Relaxed structures: AlGa2NAs2

A uniaxial stress strained AlGa2NAs2 along [100]. Positive strain is tensile. Indices refer to the conventional cell of the ordered crystal (Imm2). On the tetragonal axes of the simpler crystal in which Ga and Al aren't told apart, [100] is of the type <100>. The atoms and the rest of the lattice relaxed, so that the only stress is the imposed one.

AlGa2NAs2 (Imm2), relaxed in GAM (VASP):
{"group": "Imm2", "cell": {"a": 3.766, "b": 3.867, "c": 15.945}, "sites": [["Al", "2b", 0, 0.5, 0.3091], ["As", "2a", 0, 0, 0.0934], ["As", "2a", 0, 0, 0.4023], ["Ga", "2b", 0, 0.5, 0.6902], ["Ga", "2b", 0, 0.5, 0.9984], ["N", "2a", 0, 0, 0.7566]]}

AlGa2NAs2 (Imm2), relaxed in LDA (GPAW):
{"group": "Imm2", "cell": {"a": 3.687, "b": 3.764, "c": 15.32}, "sites": [["Al", "2b", 0, 0.5, 0.306], ["As", "2a", 0, 0, 0.0946], ["As", "2a", 0, 0, 0.402], ["Ga", "2b", 0, 0.5, 0.6926], ["Ga", "2b", 0, 0.5, 0.9988], ["N", "2a", 0, 0, 0.7559]]}

AlGa2NAs2 (Imm2), relaxed in r2SCAN+D3(BJ)-ATM (our DFT code):
{"group": "Imm2", "cell": {"a": 3.696, "b": 3.766, "c": 15.395}, "sites": [["Al", "2a", 0, 0, 0.3067], ["As", "2b", 0, 0.5, 0.0945], ["As", "2b", 0, 0.5, 0.403], ["Ga", "2a", 0, 0, 0.6916], ["Ga", "2a", 0, 0, 0.999], ["N", "2b", 0, 0.5, 0.7552]]}

AlGa2NAs2 (Imm2), +0.75% uniaxial strain along [100], relaxed in r2SCAN (our DFT code):
{"group": "Imm2", "cell": {"a": 3.733, "b": 3.776, "c": 15.407}, "sites": [["Al", "2a", 0, 0, 0.3067], ["As", "2b", 0, 0.5, 0.0947], ["As", "2b", 0, 0.5, 0.4032], ["Ga", "2a", 0, 0, 0.6914], ["Ga", "2a", 0, 0, 0.9987], ["N", "2b", 0, 0.5, 0.7553]]}

AlGa2NAs2 (Imm2), +0.75% uniaxial strain along [100], relaxed in PBEsol (our DFT code):
{"group": "Imm2", "cell": {"a": 3.736, "b": 3.775, "c": 15.335}, "sites": [["Al", "2b", 0, 0.5, 0.3055], ["As", "2a", 0, 0, 0.095], ["As", "2a", 0, 0, 0.4028], ["Ga", "2b", 0, 0.5, 0.6925], ["Ga", "2b", 0, 0.5, 0.9987], ["N", "2a", 0, 0, 0.7555]]}

AlGa2NAs2 (Imm2), +0.75% uniaxial strain along [100], relaxed in GAM (VASP):
{"group": "Imm2", "cell": {"a": 3.794, "b": 3.865, "c": 15.899}, "sites": [["Al", "2a", 0, 0, 0.3089], ["As", "2b", 0, 0.5, 0.0936], ["As", "2b", 0, 0.5, 0.4024], ["Ga", "2a", 0, 0, 0.6902], ["Ga", "2a", 0, 0, 0.9983], ["N", "2b", 0, 0.5, 0.7566]]}

AlGa2NAs2 (Imm2), +0.75% uniaxial strain along [100], relaxed in LDA (GPAW):
{"group": "Imm2", "cell": {"a": 3.714, "b": 3.761, "c": 15.261}, "sites": [["Al", "2b", 0, 0.5, 0.3056], ["As", "2a", 0, 0, 0.095], ["As", "2a", 0, 0, 0.4022], ["Ga", "2b", 0, 0.5, 0.6926], ["Ga", "2b", 0, 0.5, 0.9985], ["N", "2a", 0, 0, 0.7561]]}

AlGa2NAs2 (Imm2), +0.75% uniaxial strain along [100], relaxed in r2SCAN+D3(BJ)-ATM (our DFT code):
{"group": "Imm2", "cell": {"a": 3.724, "b": 3.765, "c": 15.337}, "sites": [["Al", "2b", 0, 0.5, 0.3064], ["As", "2a", 0, 0, 0.0948], ["As", "2a", 0, 0, 0.4031], ["Ga", "2b", 0, 0.5, 0.6917], ["Ga", "2b", 0, 0.5, 0.9987], ["N", "2a", 0, 0, 0.7553]]}

AlGa2NAs2 (Imm2), +1.5% uniaxial strain along [100], relaxed in r2SCAN (our DFT code):
{"group": "Imm2", "cell": {"a": 3.761, "b": 3.775, "c": 15.351}, "sites": [["Al", "2b", 0, 0.5, 0.3064], ["As", "2a", 0, 0, 0.095], ["As", "2a", 0, 0, 0.4033], ["Ga", "2b", 0, 0.5, 0.6915], ["Ga", "2b", 0, 0.5, 0.9985], ["N", "2a", 0, 0, 0.7554]]}

AlGa2NAs2 (Imm2), +1.5% uniaxial strain along [100], relaxed in PBEsol (our DFT code):
{"group": "Imm2", "cell": {"a": 3.763, "b": 3.773, "c": 15.275}, "sites": [["Al", "2b", 0, 0.5, 0.3051], ["As", "2a", 0, 0, 0.0954], ["As", "2a", 0, 0, 0.403], ["Ga", "2b", 0, 0.5, 0.6925], ["Ga", "2b", 0, 0.5, 0.9984], ["N", "2a", 0, 0, 0.7556]]}

AlGa2NAs2 (Imm2), +1.5% uniaxial strain along [100], relaxed in GAM (VASP):
{"group": "Imm2", "cell": {"a": 3.822, "b": 3.863, "c": 15.852}, "sites": [["Al", "2b", 0, 0.5, 0.3087], ["As", "2a", 0, 0, 0.0938], ["As", "2a", 0, 0, 0.4025], ["Ga", "2b", 0, 0.5, 0.6902], ["Ga", "2b", 0, 0.5, 0.9981], ["N", "2a", 0, 0, 0.7567]]}

AlGa2NAs2 (Imm2), +1.5% uniaxial strain along [100], relaxed in LDA (GPAW):
{"group": "Imm2", "cell": {"a": 3.742, "b": 3.758, "c": 15.202}, "sites": [["Al", "2a", 0, 0, 0.3052], ["As", "2b", 0, 0.5, 0.0953], ["As", "2b", 0, 0.5, 0.4023], ["Ga", "2a", 0, 0, 0.6927], ["Ga", "2a", 0, 0, 0.9982], ["N", "2b", 0, 0.5, 0.7563]]}

AlGa2NAs2 (Imm2), +1.5% uniaxial strain along [100], relaxed in r2SCAN+D3(BJ)-ATM (our DFT code):
{"group": "Imm2", "cell": {"a": 3.751, "b": 3.763, "c": 15.279}, "sites": [["Al", "2a", 0, 0, 0.3061], ["As", "2b", 0, 0.5, 0.0951], ["As", "2b", 0, 0.5, 0.4032], ["Ga", "2a", 0, 0, 0.6917], ["Ga", "2a", 0, 0, 0.9985], ["N", "2b", 0, 0.5, 0.7554]]}

AlGa2NAs2 (Imm2), +2.25% uniaxial strain along [100], relaxed in r2SCAN (our DFT code):
{"group": "Imm2", "cell": {"a": 3.774, "b": 3.789, "c": 15.294}, "sites": [["Al", "2a", 0, 0, 0.6939], ["As", "2b", 0, 0.5, 0.0966], ["As", "2b", 0, 0.5, 0.4048], ["Ga", "2a", 0, 0, 0.0018], ["Ga", "2a", 0, 0, 0.3085], ["N", "2b", 0, 0.5, 0.7445]]}

AlGa2NAs2 (Imm2), +2.25% uniaxial strain along [100], relaxed in PBEsol (our DFT code):
{"group": "Imm2", "cell": {"a": 3.771, "b": 3.791, "c": 15.214}, "sites": [["Al", "2a", 0, 0, 0.6953], ["As", "2b", 0, 0.5, 0.0969], ["As", "2b", 0, 0.5, 0.4043], ["Ga", "2a", 0, 0, 0.0018], ["Ga", "2a", 0, 0, 0.3074], ["N", "2b", 0, 0.5, 0.7442]]}

AlGa2NAs2 (Imm2), +2.25% uniaxial strain along [100], relaxed in GAM (VASP):
{"group": "Imm2", "cell": {"a": 3.851, "b": 3.86, "c": 15.808}, "sites": [["Al", "2b", 0, 0.5, 0.3086], ["As", "2a", 0, 0, 0.0941], ["As", "2a", 0, 0, 0.4027], ["Ga", "2b", 0, 0.5, 0.6901], ["Ga", "2b", 0, 0.5, 0.9979], ["N", "2a", 0, 0, 0.7567]]}

AlGa2NAs2 (Imm2), +2.25% uniaxial strain along [100], relaxed in LDA (GPAW):
{"group": "Imm2", "cell": {"a": 3.757, "b": 3.77, "c": 15.14}, "sites": [["Al", "2a", 0, 0, 0.6952], ["As", "2b", 0, 0.5, 0.0976], ["As", "2b", 0, 0.5, 0.4044], ["Ga", "2a", 0, 0, 0.002], ["Ga", "2a", 0, 0, 0.3073], ["N", "2b", 0, 0.5, 0.7436]]}

AlGa2NAs2 (Imm2), +2.25% uniaxial strain along [100], relaxed in r2SCAN+D3(BJ)-ATM (our DFT code):
{"group": "Imm2", "cell": {"a": 3.762, "b": 3.779, "c": 15.221}, "sites": [["Al", "2a", 0, 0, 0.6942], ["As", "2b", 0, 0.5, 0.0967], ["As", "2b", 0, 0.5, 0.4046], ["Ga", "2a", 0, 0, 0.0018], ["Ga", "2a", 0, 0, 0.3083], ["N", "2b", 0, 0.5, 0.7444]]}

AlGa2NAs2 (Imm2), +2.25% uniaxial strain along [100], other dimensions held, relaxed in r2SCAN (our DFT code):
{"group": "Imm2", "cell": {"a": 3.778, "b": 3.789, "c": 15.465}, "sites": [["Al", "2a", 0, 0, 0.6934], ["As", "2b", 0, 0.5, 0.0964], ["As", "2b", 0, 0.5, 0.405], ["Ga", "2a", 0, 0, 0.0017], ["Ga", "2a", 0, 0, 0.309], ["N", "2b", 0, 0.5, 0.7446]]}

AlGa2NAs2 (Imm2), +2.25% uniaxial strain along [100], other dimensions held, relaxed in PBEsol (our DFT code):
{"group": "Imm2", "cell": {"a": 3.778, "b": 3.791, "c": 15.392}, "sites": [["Al", "2a", 0, 0, 0.6946], ["As", "2b", 0, 0.5, 0.0967], ["As", "2b", 0, 0.5, 0.4046], ["Ga", "2a", 0, 0, 0.0017], ["Ga", "2a", 0, 0, 0.308], ["N", "2b", 0, 0.5, 0.7444]]}

AlGa2NAs2 (Imm2), +2.25% uniaxial strain along [100], other dimensions held, relaxed in GAM (VASP):
{"group": "Imm2", "cell": {"a": 3.851, "b": 3.867, "c": 15.947}, "sites": [["Al", "2a", 0, 0, 0.309], ["As", "2b", 0, 0.5, 0.0939], ["As", "2b", 0, 0.5, 0.4028], ["Ga", "2a", 0, 0, 0.6897], ["Ga", "2a", 0, 0, 0.998], ["N", "2b", 0, 0.5, 0.7566]]}

AlGa2NAs2 (Imm2), +2.25% uniaxial strain along [100], other dimensions held, relaxed in LDA (GPAW):
{"group": "Imm2", "cell": {"a": 3.764, "b": 3.77, "c": 15.321}, "sites": [["Al", "2a", 0, 0, 0.6945], ["As", "2b", 0, 0.5, 0.0973], ["As", "2b", 0, 0.5, 0.4046], ["Ga", "2a", 0, 0, 0.0019], ["Ga", "2a", 0, 0, 0.3079], ["N", "2b", 0, 0.5, 0.7438]]}

AlGa2NAs2 (Imm2), +2.25% uniaxial strain along [100], other dimensions held, relaxed in r2SCAN+D3(BJ)-ATM (our DFT code):
{"group": "Imm2", "cell": {"a": 3.766, "b": 3.779, "c": 15.395}, "sites": [["Al", "2a", 0, 0, 0.6936], ["As", "2b", 0, 0.5, 0.0964], ["As", "2b", 0, 0.5, 0.4049], ["Ga", "2a", 0, 0, 0.0017], ["Ga", "2a", 0, 0, 0.3088], ["N", "2b", 0, 0.5, 0.7446]]}
